Relaxed structures: Al6P5As

The amount of Ge in Al6P5As was varied, by putting it in place of one Al atom (next to 4 P) in cells of 72, 48 and 24 atoms. In each cell the atoms and the lattice relaxed.

Al6P5As (C222), relaxed in TPSS (VASP):
{"group": "C222", "cell": {"a": 5.526, "b": 16.574, "c": 5.526}, "sites": [["Al", "4k", 0.25, 0.25, 0.7473], ["Al", "8l", 0.2451, 0.4147, 0.2443], ["As", "2d", 0, 0, 0.5], ["P", "2b", 0, 0.5, 0], ["P", "4g", 0, 0.1682, 0], ["P", "4h", 0, 0.3328, 0.5]]}

Al6P5As (C222), relaxed in HSEsol (our DFT code):
{"group": "C222", "cell": {"a": 5.484, "b": 16.445, "c": 5.484}, "sites": [["Al", "4k", 0.25, 0.25, 0.7475], ["Al", "8l", 0.2455, 0.4148, 0.2447], ["As", "2d", 0, 0, 0.5], ["P", "2b", 0, 0.5, 0], ["P", "4g", 0, 0.1681, 0], ["P", "4h", 0, 0.3329, 0.5]]}

Ge substituting for Al (next to 4 P) in Al6P5As (C222), 2.78% Ge, relaxed in r2SCAN (our DFT code):
72
Lattice="0 0 10.997 8.2765 8.2738 0 -8.2755 8.2728 0" pbc="T T T"
P -0.002 2.779 0.005
P -5.517 8.27 0.005
P 5.518 8.277 0.005
P 0.003 13.768 0.005
Al 1.409 1.413 1.344
Al -4.148 6.871 1.34
Al 1.355 6.863 1.337
Al -1.354 9.684 1.337
Al 4.149 9.676 1.34
Al -1.408 15.134 1.344
Al 4.138 4.137 1.381
Al -1.371 4.151 1.381
Al 1.372 12.395 1.381
As 0 0 2.742
P 2.76 2.768 2.748
P 0.006 5.507 2.749
P -0.005 11.039 2.749
P -2.759 13.779 2.748
P -2.746 2.754 2.75
As -2.757 8.279 2.75
As 2.758 8.268 2.75
P 2.747 13.793 2.75
Ge -4.138 4.136 4.116
Al 1.385 4.137 4.114
Al -1.342 6.874 4.138
Al 1.343 9.673 4.138
Al -1.384 12.41 4.114
Al -1.393 1.398 4.173
Al 4.164 6.858 4.155
Al -4.163 9.689 4.155
Al 1.394 15.149 4.173
P 0.005 2.779 5.498
P -2.748 5.507 5.5
P 2.76 5.494 5.5
P -5.519 8.28 5.498
P 0.001 8.273 5.503
P 5.52 8.267 5.498
P 2.749 11.039 5.5
P -2.759 11.053 5.5
P -0.004 13.768 5.498
Al -4.181 6.871 6.846
Al 1.356 6.861 6.841
Al -1.355 9.685 6.841
Al 4.182 9.675 6.846
Al 1.406 1.412 6.85
Al -1.372 4.122 6.886
Al 4.138 4.137 6.886
Al 1.373 12.425 6.886
Al -1.405 15.135 6.85
P -2.758 2.767 8.25
P -0.003 5.507 8.243
As -2.757 8.269 8.242
As 2.758 8.278 8.242
P 0.004 11.04 8.243
P 2.759 13.78 8.25
As 0 0 8.251
P 2.759 2.767 8.251
P -2.758 13.779 8.251
Al -4.138 4.136 9.613
Al 1.379 4.137 9.613
Al -1.352 6.864 9.649
Al 1.353 9.683 9.649
Al -1.378 12.41 9.613
Al -1.404 1.409 9.658
Al 4.164 6.866 9.652
Al -4.163 9.681 9.652
Al 1.405 15.138 9.658
P -2.758 5.494 10.995
P 2.759 5.495 10.993
P 0.001 8.273 10.993
P -2.758 11.052 10.993
P 2.759 11.053 10.995

Ge substituting for Al (next to 4 P) in Al6P5As (C222), 2.78% Ge, relaxed in PBEsol (our DFT code):
72
Lattice="0 0 10.9818 8.2573 8.2558 0 -8.2573 8.2558 0" pbc="T T T"
P -0.006 2.775 0.008
P -5.505 8.249 0.008
P 5.505 8.263 0.008
P 0.006 13.736 0.008
Al 1.408 1.413 1.342
Al 1.35 6.847 1.332
Al -4.133 6.855 1.339
Al -1.35 9.665 1.332
Al 4.133 9.657 1.339
Al -1.408 15.099 1.342
Al -1.369 4.148 1.384
Al 4.129 4.128 1.376
Al 1.369 12.364 1.384
As 0 0 2.735
P 2.755 2.764 2.741
P 0.008 5.497 2.747
As 2.752 8.246 2.748
As -2.752 8.266 2.748
P -0.008 11.015 2.747
P -2.755 13.748 2.741
P -2.749 2.756 2.754
P 2.749 13.756 2.754
Ge -4.129 4.128 4.103
Al 1.385 4.128 4.104
Al 4.156 6.837 4.149
Al -1.339 6.86 4.127
Al -4.156 9.675 4.149
Al 1.339 9.652 4.127
Al -1.385 12.383 4.104
Al -1.389 1.394 4.173
Al 1.389 15.117 4.173
P 0.008 2.776 5.49
P -2.756 5.484 5.486
P 2.755 5.477 5.495
P 5.508 8.245 5.49
P -5.508 8.267 5.49
P 0 8.256 5.497
P -2.755 11.035 5.495
P 2.756 11.028 5.486
P -0.008 13.736 5.49
Al 1.403 1.411 6.844
Al 1.353 6.844 6.83
Al -4.18 6.856 6.837
Al -1.353 9.668 6.83
Al 4.18 9.656 6.837
Al -1.403 15.101 6.844
Al -1.371 4.107 6.88
Al 4.129 4.128 6.887
Al 1.371 12.405 6.88
As 0 0 8.242
P -2.751 2.76 8.242
P 2.751 2.759 8.245
P -0.007 5.496 8.226
As -2.751 8.248 8.226
As 2.751 8.263 8.226
P 0.007 11.016 8.226
P -2.751 13.753 8.245
P 2.751 13.752 8.242
Al -1.401 1.407 9.646
Al -4.129 4.128 9.595
Al 1.37 4.129 9.594
Al -1.348 6.848 9.634
Al 4.155 6.855 9.639
Al -4.155 9.657 9.639
Al 1.348 9.664 9.634
Al -1.37 12.383 9.594
Al 1.401 15.105 9.646
P -2.752 5.48 10.978
P 2.75 5.483 10.974
P 0 8.256 10.976
P -2.75 11.029 10.974
P 2.752 11.032 10.978

Ge substituting for Al (next to 4 P) in Al6P5As (C222), 2.78% Ge, relaxed in HSE06 (our DFT code):
72
Lattice="0 0 11.0119 8.2604 8.2588 0 -8.2609 8.2593 0" pbc="T T T"
P -0.004 2.776 0.005
P -5.507 8.255 0.006
P 5.507 8.263 0.006
P 0.003 13.742 0.005
Al 1.407 1.412 1.347
Al 1.351 6.85 1.338
Al -4.14 6.858 1.342
Al -1.352 9.669 1.338
Al 4.14 9.66 1.342
Al -1.407 15.106 1.347
Al -1.369 4.145 1.385
Al 4.13 4.129 1.383
Al 1.369 12.373 1.385
As 0 0 2.747
P -2.744 2.753 2.756
P 2.755 2.764 2.751
P 0.006 5.498 2.753
As -2.754 8.266 2.754
As 2.753 8.252 2.754
P -0.006 11.02 2.753
P -2.756 13.754 2.751
P 2.744 13.765 2.756
Ge -4.13 4.13 4.115
Al 1.383 4.129 4.117
Al -1.34 6.86 4.141
Al 1.339 9.658 4.141
Al -1.384 12.389 4.117
Al -1.392 1.398 4.181
Al 4.157 6.843 4.16
Al -4.158 9.675 4.16
Al 1.391 15.121 4.181
P 0.006 2.776 5.506
P -2.75 5.491 5.506
P 2.755 5.481 5.508
P -5.509 8.267 5.506
P 0 8.259 5.509
P 5.509 8.251 5.506
P -2.755 11.037 5.508
P 2.75 11.028 5.506
P -0.006 13.742 5.506
Al 1.352 6.848 6.85
Al -1.352 9.67 6.85
Al 1.404 1.411 6.861
Al -1.371 4.113 6.899
Al 4.13 4.129 6.901
Al -4.177 6.858 6.856
Al 4.177 9.661 6.856
Al 1.37 12.406 6.899
Al -1.405 15.107 6.861
As 0 0 8.263
P -2.753 2.762 8.263
P 2.753 2.761 8.264
P -0.005 5.497 8.252
As -2.753 8.254 8.251
As 2.752 8.264 8.251
P 0.004 11.021 8.252
P -2.754 13.757 8.264
P 2.752 13.756 8.263
Al -4.13 4.13 9.623
Al 1.374 4.13 9.622
Al -1.375 12.388 9.622
Al -1.402 1.408 9.671
Al -1.35 6.85 9.661
Al 4.156 6.854 9.665
Al -4.157 9.664 9.665
Al 1.349 9.668 9.661
Al 1.402 15.11 9.671
P -2.753 5.483 11.01
P 2.753 5.485 11.007
P 0 8.259 11.008
P -2.753 11.034 11.007
P 2.753 11.036 11.01

Ge substituting for Al (next to 4 P) in Al6P5As (C222), 4.17% Ge, spin-polarized, relaxed in r2SCAN (our DFT code) (doubtful: the k-mesh, or the interpolation on it, may be too coarse):
48
Lattice="2.7508 -8.2616 5.5004 2.7464 8.2645 5.507 -11.001 0.0029 0.0032" pbc="T T T"
Al -6.878 -1.406 1.345
Al -1.397 -1.408 1.345
Al -4.09 1.414 1.347
Al -9.576 1.403 1.362
As 0.003 0 2.748
P -2.742 2.767 2.746
P -8.249 -2.762 2.756
P -2.748 -2.76 2.751
As -5.5 0.009 2.751
P -8.256 2.77 2.764
Ge -6.875 -4.131 4.114
Al -1.375 -4.127 4.115
Al -4.094 -1.398 4.139
Al -4.122 4.135 4.107
Al 1.368 4.133 4.127
Al 1.395 -1.399 4.173
Al -6.903 1.412 4.159
Al -1.402 1.409 4.155
P 0.01 -8.254 5.499
P -8.244 -5.487 5.507
P -2.748 -5.485 5.505
P -5.509 -2.771 5.507
P -0.006 -2.768 5.505
P -2.757 0.003 5.506
P 2.745 0.009 5.508
P -5.499 2.781 5.501
P -0.013 2.777 5.512
P -2.753 5.493 5.502
P 2.751 5.487 5.512
P -5.505 8.253 5.516
Al -4.12 1.405 6.844
Al -4.122 -4.147 6.9
Al 1.371 -4.108 6.895
Al -6.929 -1.402 6.861
Al -1.409 -1.405 6.854
Al 1.391 1.416 6.856
Al -6.882 4.118 6.888
Al -1.374 4.154 6.888
P -2.757 -2.763 8.25
P 2.745 -2.76 8.262
As -5.499 -0.009 8.252
As -0.014 0.01 8.257
P -2.755 2.766 8.26
P 2.744 2.768 8.257
Al 4.095 1.403 9.636
Al -4.1 -1.416 9.661
Al 1.398 -1.394 9.659
Al -1.401 1.404 9.686

Ge substituting for Al (next to 4 P) in Al6P5As (C222), 4.17% Ge, spin-polarized, relaxed in PBEsol (our DFT code) (doubtful: the k-mesh, or the interpolation on it, may be too coarse):
48
Lattice="2.748 -8.246 5.4989 2.7482 8.2471 5.5005 -10.9925 -0.0001 0" pbc="T T T"
Al -6.87 -1.405 1.34
Al -1.399 -1.407 1.341
Al -4.088 1.411 1.34
Al -9.567 1.399 1.355
As -5.495 0.01 2.748
As 0.004 -0.002 2.743
P -2.733 2.754 2.738
P -8.243 -2.756 2.754
P -2.746 -2.755 2.75
P -8.25 2.761 2.762
Ge -6.87 -4.124 4.109
Al -1.374 -4.121 4.111
Al -4.092 -1.397 4.137
Al -4.116 4.123 4.093
Al 1.368 4.124 4.127
Al 1.395 -1.396 4.175
Al -6.897 1.41 4.157
Al -1.4 1.404 4.155
P 0.01 -8.238 5.498
P -8.237 -5.479 5.497
P -2.745 -5.472 5.5
P -5.504 -2.771 5.5
P -0.004 -2.769 5.499
P -2.752 -0.001 5.502
P 2.745 0.011 5.502
P -5.489 2.777 5.49
P -0.014 2.77 5.51
P -2.748 5.475 5.49
P 2.754 5.472 5.51
P -5.499 8.229 5.508
Al -6.926 -1.402 6.85
Al -1.404 -1.405 6.845
Al -4.116 1.401 6.833
Al 1.393 1.413 6.849
Al -4.121 -4.144 6.894
Al 1.373 -4.1 6.891
Al -6.872 4.103 6.882
Al -1.372 4.145 6.884
P -2.754 -2.759 8.238
As -5.49 -0.016 8.241
As -0.012 0.01 8.248
P 2.745 -2.754 8.261
P -2.75 2.752 8.255
P 2.746 2.759 8.251
Al 4.094 1.398 9.629
Al -4.094 -1.42 9.655
Al 1.399 -1.39 9.656
Al -1.397 1.398 9.684

Ge substituting for Al (next to 4 P) in Al6P5As (C222), 4.17% Ge, spin-polarized, relaxed in HSE06 (our DFT code):
48
Lattice="2.7546 -8.261 5.5097 2.7549 8.2639 5.5139 -11.0112 -0.0002 -0.004" pbc="T T T"
P -2.751 -0.001 -0.001
Al -6.894 -1.406 1.339
Al -1.398 -1.409 1.345
Al -4.094 1.413 1.346
Al -9.592 1.402 1.353
P -8.269 -2.755 2.74
P -2.748 -2.763 2.751
As -5.504 0.003 2.752
As 0.002 0 2.754
P -8.256 2.766 2.755
P -2.75 2.768 2.755
Ge -6.88 -4.133 4.119
Al -1.375 -4.127 4.12
Al -4.092 -1.401 4.148
Al -4.127 4.134 4.119
Al 1.377 4.134 4.123
Al 1.397 -1.402 4.177
Al -6.907 1.41 4.161
Al -1.4 1.415 4.163
P -2.748 -5.487 5.51
P 2.741 -5.503 5.529
P -5.492 -2.758 5.521
P -0.003 -2.772 5.513
P -2.752 0.002 5.509
P 2.753 0.004 5.515
P -5.504 2.776 5.508
P 0.001 2.78 5.51
P -2.75 5.487 5.51
P 2.756 5.486 5.514
P -5.502 8.257 5.512
Al -4.112 1.404 6.848
Al -4.12 -4.14 6.904
Al 1.371 -4.117 6.907
Al -6.922 -1.403 6.864
Al -1.407 -1.407 6.859
Al 1.399 1.415 6.86
Al -6.886 4.122 6.892
Al -1.365 4.146 6.892
P -2.737 2.755 8.249
P -2.751 -2.766 8.263
P 2.752 -2.764 8.268
As -5.501 -0.004 8.263
As -0.003 0.004 8.265
P 2.753 2.766 8.268
Al -4.098 -1.414 9.673
Al 1.405 -1.404 9.674
Al -1.394 1.407 9.686
Al 4.1 1.405 9.664

Ge substituting for Al (next to 4 P) in Al6P5As (C222), 4.17% Ge, spin-polarized, relaxed in HSEsol (our DFT code):
48
Lattice="2.7319 -8.2242 5.4772 2.7385 8.228 5.4797 -10.9477 -0.0043 0.0034" pbc="T T T"
Al -6.848 -1.407 1.337
Al -1.391 -1.402 1.338
Al -4.067 1.405 1.336
Al -9.53 1.392 1.35
P -8.213 -2.756 2.746
P -2.736 -2.75 2.74
As -5.472 0.005 2.736
As 0.004 0.002 2.734
P -2.724 2.755 2.731
P -8.214 2.75 2.752
Ge -6.847 -4.116 4.105
Al -1.371 -4.112 4.103
Al -4.078 -1.397 4.126
Al -6.869 1.399 4.145
Al -1.396 1.401 4.14
Al -4.099 4.112 4.093
Al 1.363 4.113 4.114
Al 1.388 -1.393 4.157
P 0.008 -8.218 5.475
P -8.203 -5.468 5.476
P -2.736 -5.465 5.48
P -5.485 -2.769 5.48
P -0.008 -2.754 5.478
P -2.745 0.002 5.481
P 2.73 0.01 5.483
P -5.47 2.761 5.473
P -0.014 2.762 5.487
P -8.205 5.459 5.488
P -2.735 5.468 5.474
P -5.474 8.21 5.49
Al -6.896 -1.405 6.824
Al -1.405 -1.401 6.82
Al -4.098 1.397 6.812
Al 1.383 1.409 6.824
Al -4.109 -4.136 6.863
Al 1.366 -4.09 6.856
Al -6.844 4.093 6.853
Al -1.368 4.132 6.855
P -2.747 -2.757 8.211
P 2.731 -2.748 8.226
As -5.471 -0.016 8.211
As -0.017 0.008 8.22
P -2.74 2.75 8.23
P 2.733 2.756 8.217
Al -4.08 -1.416 9.622
Al 1.39 -1.389 9.62
Al -1.395 1.395 9.648
Al 4.077 1.399 9.594

Ge substituting for Al (next to 4 P) in Al6P5As (C222), 8.33% Ge, relaxed in r2SCAN (our DFT code):
24
Lattice="5.5345 0.0042 -5.5287 -5.5345 -0.0042 -5.5287 -2.7609 8.2107 0" pbc="T T T"
Al -1.379 4.077 -9.665
As 0.01 0.004 -8.294
P -2.771 2.738 -8.295
P -0.019 5.464 -8.315
Al -1.416 1.397 -6.884
Al -4.148 4.103 -6.925
Ge 1.387 4.107 -6.91
Al -1.356 6.811 -6.874
P -2.767 -0.002 -5.528
P 2.767 0.002 -5.532
P -0.027 2.75 -5.503
P -5.528 2.753 -5.535
P -2.767 5.453 -5.535
P 2.8 5.465 -5.503
Al -4.124 1.4 -4.184
Al 1.412 1.393 -4.17
Al -4.171 6.807 -4.184
Al 1.362 6.822 -4.17
Al -1.382 4.134 -4.137
P -2.742 2.747 -2.786
P 0.01 5.472 -2.766
As -2.771 8.206 -2.765
Al -1.345 6.814 -1.356
Al -1.405 1.399 -1.345

Ge substituting for Al (next to 4 P) in Al6P5As (C222), 8.33% Ge, relaxed in PBEsol (our DFT code):
24
Lattice="5.5274 0.0047 -5.5222 -5.5274 -0.0047 -5.5222 -2.7567 8.189 0" pbc="T T T"
Al -1.378 4.064 -9.653
As 0.012 0.001 -8.285
P -2.767 2.73 -8.285
P -0.016 5.448 -8.302
Al -1.413 1.393 -6.875
Al -4.142 4.092 -6.918
Ge 1.385 4.097 -6.903
Al -1.351 6.79 -6.863
P -2.764 -0.002 -5.519
P 2.764 0.002 -5.525
P -5.521 2.748 -5.528
P -0.024 2.746 -5.5
P -2.764 5.437 -5.528
P 2.794 5.448 -5.5
Al -4.118 1.398 -4.18
Al 1.411 1.392 -4.169
Al -4.166 6.786 -4.18
Al 1.359 6.802 -4.169
Al -1.379 4.124 -4.13
P -2.74 2.741 -2.78
P 0.01 5.459 -2.762
As -2.768 8.188 -2.763
Al -1.344 6.796 -1.353
Al -1.405 1.399 -1.34

Ge substituting for Al (next to 4 P) in Al6P5As (C222), 8.33% Ge, relaxed in TPSS (VASP):
24
Lattice="5.5519 0.0044 -5.5465 -5.5519 -0.0044 -5.5465 -2.7693 8.2366 0" pbc="T T T"
Al -1.384 4.086 -9.695
As 0.009 0.01 -8.319
P -2.781 2.747 -8.322
P -0.028 5.49 -8.349
Al -1.425 1.406 -6.903
Al -4.161 4.116 -6.949
Ge 1.391 4.121 -6.933
Al -1.361 6.833 -6.893
P -5.545 2.764 -5.553
P -2.776 5.468 -5.553
P -2.776 -0.002 -5.549
P 2.776 0.002 -5.55
P -0.034 2.752 -5.511
P 2.817 5.489 -5.511
Al -4.133 1.405 -4.204
Al 1.418 1.396 -4.184
Al -4.188 6.827 -4.204
Al 1.365 6.845 -4.184
Al -1.385 4.15 -4.148
P -2.741 2.747 -2.803
P 0.012 5.489 -2.775
As -2.779 8.227 -2.773
Al -1.344 6.831 -1.357
Al -1.409 1.403 -1.346
